Relaxed structures: Cd4Zn2Se5Te

One point defect at a time was put into Cd4Zn2Se5Te: Cd-on-Zn antisite (next to 4 Se); Zn-on-Cd antisite (site 3 of 4). The perfect cell has 36 atoms. Its lattice was held, and the atoms relaxed.

Cd4Zn2Se5Te (P3m1), relaxed in HSE06:
{"group": "P3m1", "cell": {"a": 4.278, "c": 21.217}, "sites": [["Cd", "1b", "1/3", "2/3", 0.6578], ["Cd", "1b", "1/3", "2/3", 0.997], ["Cd", "1c", "2/3", "1/3", 0.1657], ["Cd", "1c", "2/3", "1/3", 0.8275], ["Se", "1b", "1/3", "2/3", 0.5323], ["Se", "1b", "1/3", "2/3", 0.8719], ["Se", "1c", "2/3", "1/3", 0.0413], ["Se", "1c", "2/3", "1/3", 0.3818], ["Se", "1c", "2/3", "1/3", 0.7024], ["Te", "1b", "1/3", "2/3", 0.2234], ["Zn", "1b", "1/3", "2/3", 0.3487], ["Zn", "1c", "2/3", "1/3", 0.4985]]}

A neutral Cd-on-Zn antisite (next to 4 Se) in Cd4Zn2Se5Te (P3m1), 36-atom cell, relaxed in HSE06:
{"group": "P31m", "cell": {"a": 7.41, "c": 21.217}, "sites": [["Cd", "1a", 0, 0, 0.1744], ["Cd", "1a", 0, 0, 0.499], ["Cd", "1a", 0, 0, 0.8333], ["Cd", "2b", "1/3", "2/3", 0.1702], ["Cd", "2b", "1/3", "2/3", 0.8362], ["Cd", "3c", 0, 0.3313, 0.003], ["Cd", "3c", 0, 0.3379, 0.3403], ["Se", "1a", 0, 0, 0.2995], ["Se", "1a", 0, 0, 0.6238], ["Se", "1a", 0, 0, 0.9578], ["Se", "2b", "1/3", "2/3", 0.295], ["Se", "2b", "1/3", "2/3", 0.6188], ["Se", "2b", "1/3", "2/3", 0.9601], ["Se", "3c", 0, 0.3308, 0.1279], ["Se", "3c", 0, 0.3522, 0.4653], ["Te", "3c", 0, 0.3357, 0.7781], ["Zn", "2b", "1/3", "2/3", 0.502], ["Zn", "3c", 0, 0.3351, 0.653]]}

A neutral Cd-on-Zn antisite (next to 4 Se) in Cd4Zn2Se5Te (P3m1), 36-atom cell, relaxed in PBEsol:
{"group": "P31m", "cell": {"a": 7.317, "c": 21.051}, "sites": [["Cd", "1a", 0, 0, 0.1759], ["Cd", "1a", 0, 0, 0.4984], ["Cd", "1a", 0, 0, 0.8334], ["Cd", "2b", "1/3", "2/3", 0.1705], ["Cd", "2b", "1/3", "2/3", 0.8373], ["Cd", "3c", 0, 0.3304, 0.0038], ["Cd", "3c", 0, 0.3385, 0.341], ["Se", "1a", 0, 0, 0.3003], ["Se", "1a", 0, 0, 0.6237], ["Se", "1a", 0, 0, 0.957], ["Se", "2b", "1/3", "2/3", 0.2949], ["Se", "2b", "1/3", "2/3", 0.6185], ["Se", "2b", "1/3", "2/3", 0.9602], ["Se", "3c", 0, 0.3301, 0.1279], ["Se", "3c", 0, 0.3534, 0.4658], ["Te", "3c", 0, 0.3366, 0.7768], ["Zn", "2b", "1/3", "2/3", 0.5018], ["Zn", "3c", 0, 0.3352, 0.6514]]}

A neutral Cd-on-Zn antisite (next to 4 Se) in Cd4Zn2Se5Te (P3m1), 36-atom cell, relaxed in r2SCAN:
{"group": "P31m", "cell": {"a": 7.382, "c": 21.187}, "sites": [["Cd", "1a", 0, 0, 0.1756], ["Cd", "1a", 0, 0, 0.4987], ["Cd", "1a", 0, 0, 0.8327], ["Cd", "2b", "1/3", "2/3", 0.1702], ["Cd", "2b", "1/3", "2/3", 0.8362], ["Cd", "3c", 0, 0.3307, 0.0031], ["Cd", "3c", 0, 0.3387, 0.3411], ["Se", "1a", 0, 0, 0.3003], ["Se", "1a", 0, 0, 0.6237], ["Se", "1a", 0, 0, 0.957], ["Se", "2b", "1/3", "2/3", 0.2949], ["Se", "2b", "1/3", "2/3", 0.6186], ["Se", "2b", "1/3", "2/3", 0.9599], ["Se", "3c", 0, 0.3301, 0.1278], ["Se", "3c", 0, 0.3542, 0.4659], ["Te", "3c", 0, 0.3362, 0.7771], ["Zn", "2b", "1/3", "2/3", 0.5024], ["Zn", "3c", 0, 0.3351, 0.6526]]}

A neutral Zn-on-Cd antisite (site 3 of 4) in Cd4Zn2Se5Te (P3m1), 36-atom cell, relaxed in HSE06:
{"group": "P31m", "cell": {"a": 7.41, "c": 21.217}, "sites": [["Cd", "1a", 0, 0, 0.1733], ["Cd", "2b", "1/3", "2/3", 0.1703], ["Cd", "2b", "1/3", "2/3", 0.8343], ["Cd", "3c", 0, 0.3273, 0.0004], ["Cd", "3c", 0, 0.3351, 0.3423], ["Se", "1a", 0, 0, 0.2984], ["Se", "1a", 0, 0, 0.619], ["Se", "1a", 0, 0, 0.9492], ["Se", "2b", "1/3", "2/3", 0.2963], ["Se", "2b", "1/3", "2/3", 0.6207], ["Se", "2b", "1/3", "2/3", 0.9588], ["Se", "3c", 0, 0.3308, 0.1261], ["Se", "3c", 0, 0.3341, 0.4684], ["Te", "3c", 0, 0.3199, 0.7801], ["Zn", "1a", 0, 0, 0.502], ["Zn", "1a", 0, 0, 0.8313], ["Zn", "2b", "1/3", "2/3", 0.5034], ["Zn", "3c", 0, 0.3314, 0.6541]]}

A neutral Zn-on-Cd antisite (site 3 of 4) in Cd4Zn2Se5Te (P3m1), 36-atom cell, relaxed in PBEsol:
{"group": "P31m", "cell": {"a": 7.317, "c": 21.051}, "sites": [["Cd", "1a", 0, 0, 0.1743], ["Cd", "2b", "1/3", "2/3", 0.1706], ["Cd", "2b", "1/3", "2/3", 0.8346], ["Cd", "3c", 0, 0.3262, 0.0007], ["Cd", "3c", 0, 0.3356, 0.3431], ["Se", "1a", 0, 0, 0.2989], ["Se", "1a", 0, 0, 0.6187], ["Se", "1a", 0, 0, 0.9479], ["Se", "2b", "1/3", "2/3", 0.2962], ["Se", "2b", "1/3", "2/3", 0.6207], ["Se", "2b", "1/3", "2/3", 0.9585], ["Se", "3c", 0, 0.3304, 0.1259], ["Se", "3c", 0, 0.3342, 0.469], ["Te", "3c", 0, 0.3196, 0.7793], ["Zn", "1a", 0, 0, 0.5018], ["Zn", "1a", 0, 0, 0.8311], ["Zn", "2b", "1/3", "2/3", 0.5034], ["Zn", "3c", 0, 0.3315, 0.6535]]}

A neutral Zn-on-Cd antisite (site 3 of 4) in Cd4Zn2Se5Te (P3m1), 36-atom cell, relaxed in r2SCAN:
{"group": "P31m", "cell": {"a": 7.382, "c": 21.187}, "sites": [["Cd", "1a", 0, 0, 0.1741], ["Cd", "2b", "1/3", "2/3", 0.1704], ["Cd", "2b", "1/3", "2/3", 0.8343], ["Cd", "3c", 0, 0.3258, 0.0003], ["Cd", "3c", 0, 0.3356, 0.3432], ["Se", "1a", 0, 0, 0.299], ["Se", "1a", 0, 0, 0.6188], ["Se", "1a", 0, 0, 0.9473], ["Se", "2b", "1/3", "2/3", 0.2963], ["Se", "2b", "1/3", "2/3", 0.6207], ["Se", "2b", "1/3", "2/3", 0.9586], ["Se", "3c", 0, 0.3303, 0.1259], ["Se", "3c", 0, 0.3342, 0.4692], ["Te", "3c", 0, 0.3197, 0.7793], ["Zn", "1a", 0, 0, 0.5023], ["Zn", "1a", 0, 0, 0.83], ["Zn", "2b", "1/3", "2/3", 0.5039], ["Zn", "3c", 0, 0.3314, 0.6539]]}
